Relaxed structures: In2PSb

Superlattices of In2PSb and In2PAs were built with (001) interfaces. Each has n planes of Sb and then n of As, and n was varied. Each stands free: its atoms and lattice relaxed, so the two kinds of layer share one in-plane lattice. The two pure crystals are given unstrained, in the same structure.

In4P2SbAs (P-4m2), 2 + 2 superlattice, relaxed in PBE (VASP):
{"group": "P-4m2", "cell": {"a": 4.373, "c": 24.755}, "sites": [["As", "2f", 0.5, 0.5, 0.1204], ["In", "2g", 0, 0.5, 0.0581], ["In", "2g", 0, 0.5, 0.2989], ["In", "2g", 0, 0.5, 0.5584], ["In", "2g", 0, 0.5, 0.8175], ["P", "1a", 0, 0, 0], ["P", "1d", 0, 0, 0.5], ["P", "2e", 0, 0, 0.2408], ["Sb", "2f", 0.5, 0.5, 0.3704]]}
